Relaxed structures: CdTi2C

Superlattices of CdTi2C and CdTi2Si were built with (11-20) interfaces. Each has n planes of C and then n of Si, and n was varied. Indices refer to the conventional cell of the ordered crystal (R-3m). Each stands free: its atoms and lattice relaxed, so the two kinds of layer share one in-plane lattice. The two pure crystals are given unstrained, in the same structure.

CdTi2C (R-3m), relaxed in PBEsol (GPAW):
{"group": "R-3m", "cell": {"a": 3.063, "c": 21.348}, "sites": [["C", "3b", 0, 0, 0.5], ["Cd", "3a", 0, 0, 0], ["Ti", "6c", 0, 0, 0.2193]]}

CdTi2C (R-3m), relaxed in r2SCAN-L (VASP):
{"group": "R-3m", "cell": {"a": 3.094, "c": 21.666}, "sites": [["C", "3b", 0, 0, 0.5], ["Cd", "3a", 0, 0, 0], ["Ti", "6c", 0, 0, 0.2188]]}

CdTi2C (R-3m), relaxed in LDA (SIESTA):
{"group": "R-3m", "cell": {"a": 3.038, "c": 21.108}, "sites": [["C", "3b", 0, 0, 0.5], ["Cd", "3a", 0, 0, 0], ["Ti", "6c", 0, 0, 0.2197]]}

Cd2Ti4SiC (P2/m), 1 + 1 superlattice, relaxed in PBEsol (GPAW):
{"group": "P2/m", "cell": {"a": 6.016, "b": 3.067, "c": 7.293, "beta": 100.79}, "sites": [["C", "1f", 0, 0.5, 0.5], ["Cd", "1a", 0, 0, 0], ["Cd", "1e", 0.5, 0.5, 0], ["Si", "1g", 0.5, 0, 0.5], ["Ti", "2m", 0.1754, 0, 0.662], ["Ti", "2n", 0.2275, 0.5, 0.315]]}

Cd2Ti4SiC (P2/m), 1 + 1 superlattice, relaxed in LDA (SIESTA):
{"group": "P2/m", "cell": {"a": 5.913, "b": 3.05, "c": 7.222, "beta": 101.14}, "sites": [["C", "1f", 0, 0.5, 0.5], ["Cd", "1a", 0, 0, 0], ["Cd", "1e", 0.5, 0.5, 0], ["Si", "1g", 0.5, 0, 0.5], ["Ti", "2m", 0.1777, 0, 0.6642], ["Ti", "2n", 0.2283, 0.5, 0.314]]}

Cd2Ti4SiC (P2/c), 2 + 2 superlattice, relaxed in PBEsol (GPAW):
{"group": "P2/c", "cell": {"a": 7.466, "b": 6.814, "c": 5.43, "beta": 107.55}, "sites": [["C", "2f", 0.5, 0.1162, 0.25], ["Cd", "2e", 0, 0.11, 0.75], ["Cd", "2e", 0, 0.3785, 0.25], ["Si", "2f", 0.5, 0.3848, 0.75], ["Ti", "4g", 0.3167, 0.3316, 0.0397], ["Ti", "4g", 0.3369, 0.0995, 0.5109]]}

CdTi2Si (R-3m), relaxed in PBEsol (GPAW):
{"group": "R-3m", "cell": {"a": 3.394, "c": 21.677}, "sites": [["Cd", "3a", 0, 0, 0], ["Si", "3b", 0, 0, 0.5], ["Ti", "6c", 0, 0, 0.2345]]}

CdTi2Si (R-3m), relaxed in LDA (SIESTA):
{"group": "R-3m", "cell": {"a": 3.346, "c": 21.533}, "sites": [["Cd", "3a", 0, 0, 0], ["Si", "3b", 0, 0, 0.5], ["Ti", "6c", 0, 0, 0.2349]]}
